Relaxed structures: LaRu3Si2

The amount of Ga in LaRu3Si2 was varied, by putting it in place of one Si atom in cells of 36, 18 and 12 atoms. In each cell the atoms and the lattice relaxed.

LaRu3Si2 (P6/mmm), relaxed in PBE:
{"group": "P6/mmm", "cell": {"a": 5.689, "c": 3.61}, "sites": [["La", "1a", 0, 0, 0], ["Ru", "3g", 0, 0.5, 0.5], ["Si", "2c", "1/3", "2/3", 0]]}

Ga substituting for Si in LaRu3Si2 (P6/mmm), 25% Ga, relaxed in PBE:
12
Lattice="5.6754 -0.0138 0 -2.8497 4.9357 0 0 0 7.3201" pbc="T T T"
La 0.04 0.006 0.006
Si 2.758 1.575 0.006
Ga 0.204 3.391 0.006
Ru -1.396 2.468 1.712
Ru 2.766 0.02 1.983
Ru 1.415 2.361 1.983
Si 3.051 1.745 3.666
Si -0.128 3.2 3.666
La 2.788 4.883 3.666
Ru 2.766 0.02 5.348
Ru 1.415 2.361 5.348
Ru -1.396 2.468 5.619
